Ca5NiAl4P5 (P3m1)

The starting structure is that of CaAlSi (P3m1), with the Al on one of its sites replaced by Ni, and Si replaced by P.

Method
VASP relaxed the atoms and the lattice in PBE, with PBE PAW potentials (Al, P, Ca_pv, Ni_pv), a 520 eV cutoff, Gaussian smearing of 0.1 eV and 8×8×1 k-points along the computed cell's own vectors. The spins are collinear and spin–orbit coupling is left out, so no moment has an orbital part. An atom's moment is the part within a sphere round it, so the atoms' moments needn't add up to the cell's.

Computing times, on virtual CPUs of a shared Intel Xeon server
Method | k-points | Work | Runs | Total CPU time
PBE (VASP) | 8×8×1 | 1 cell of 15 atoms, relaxed | 4 | 37 min
A total includes any relaxation, mostly from another method's geometry, and further runs for band edges, spin states, other properties or references, whose cells and meshes can differ.

The atoms moved far, or the cell changed much in shape, as it relaxed. So its bonds may not be those of the starting structure. The PBE formation energy is against the pure elements, each relaxed by the same method, and has no fitted corrections. In a test on known compounds, such values lay typically 0.05 eV per atom from measured enthalpies, and over 0.18 in one case of ten. It doesn't show whether the crystal is stable against other compounds.

Structure
The crystal is trigonal, P3m1 (No. 156), with a = 3.853 Å, c = 25.759 Å. These and the sites are of the conventional cell, and the computed one has 15 atoms.

Element | Site | Position | Spin moment in PBE (μB)
Al | 1c | 2/3, 1/3, 0.9034 | 0.00
Al | 1c | 2/3, 1/3, 0.7106 | 0.00
Al | 1a | 0, 0, 0.4830 | 0.00
Al | 1a | 0, 0, 0.2742 | 0.00
P | 1a | 0, 0, 0.6706 | 0.00
P | 1c | 2/3, 1/3, 0.5236 | 0.00
P | 1c | 2/3, 1/3, 0.0976 | 0.00
P | 1a | 0, 0, 0.9424 | 0.00
P | 1c | 2/3, 1/3, 0.3158 | 0.00
Ca | 1b | 1/3, 2/3, 0.0188 | 0.00
Ca | 1b | 1/3, 2/3, 0.5964 | 0.00
Ca | 1b | 1/3, 2/3, 0.3872 | 0.00
Ca | 1b | 1/3, 2/3, 0.1760 | 0.00
Ca | 1b | 1/3, 2/3, 0.8083 | 0.00
Ni | 1a | 0, 0, 0.0983 | 0.00

Results
Net spin moment of the 15-atom cell: PBE gives 0.00 μB
Formation energy: PBE gives −0.723 eV/atom
Volume: PBE gives 22.08 Å³ per atom

In PBE the state given has no atom with a moment of 0.1 μB or more, and no gap or one of under 0.1 eV. Its spins started with sizes of 1.5 μB on Ni. The crystal was relaxed from a start with parallel spins. No antiparallel start was tried, and one might keep its moments. The relaxation kept the symmetry of the atoms and their starting spins. Any distortions of under 0.02 Å were then averaged out.